In6AlGa3P2As8 (C2)

In6AlGa3P2As8 was modelled from In3Al2PAs4 (Imm2; itself made from InAs by substitution) by replacing 75% of the Al by Ga in an ordered pattern.

We optimised the atoms and lattice with plane-wave HSE06 in VASP, keeping the symmetry. For comparison we relaxed it with r2SCAN (VASP).

Computing times, on virtual CPUs of a shared Intel Xeon server
Method | k-points | One run
HSE06 (VASP) | 2×2×2 | 18 min on 16 CPUs
r2SCAN (VASP) | 4×4×4 | 3.3 min on 12 CPUs
One run is the wall time to compute the 20-atom cell from scratch, at fixed geometry with those k-points, plus any analysis of its bands, orbitals and charges, which differs between methods. Semilocal runs correct the energies, forces and stresses of HSE06 (VASP) for a coarse k-mesh, and a single run's time leaves them out.

The formation energy's elemental references include orthorhombic P. The HSE06 k-mesh is coarse, which can put its gap about 0.1 eV off.

The crystal is monoclinic (C2). Its primitive cell in extended XYZ format, in Å:
20
Lattice="-4.1618 4.1523 0 -4.1619 -4.1524 0 2.0809 2.0762 14.8172" pbc="T T T"
Ga -4.162 2.076 13.295
Ga -4.162 2.076 7.376
Ga -4.162 -2.076 7.376
Al 0 2.076 13.294
P 0 0 6.098
P -4.162 0 6.098
As -2.086 -2.076 14.656
As -2.076 2.076 14.656
As 0 0.004 11.93
As -4.162 -0.004 11.93
As -2.081 2.076 8.741
As -2.081 -2.076 8.741
As -2.081 2.076 3.019
As -2.081 -2.076 3.019
In -2.081 4.152 10.335
In -2.081 0 10.335
In -6.243 0 4.605
In -2.081 0 4.605
In -4.162 2.076 1.439
In -4.162 -2.076 1.439

Property | Method and value
Band gap (eV) | HSE06 gives 0.91, r2SCAN gives 0.57
Formation energy (eV/atom) | HSE06 gives −0.402, r2SCAN gives −0.413
Volume per atom (Å³) | HSE06 gives 25.61, r2SCAN gives 25.54

In HSE06 the gap is direct in this ordered cell; the valence edge is mainly As p; the conduction edge is mainly As s, In s and Ga s. PBEsol in the program VASP disagrees on the band gap, giving 0.09 eV. The tight-binding model GFN1-xTB has no result, as it failed a test of convergence.

At 0 K, the machine-learned potential MACE-MPA-0 finds no imaginary vibration in a supercell of 80 atoms.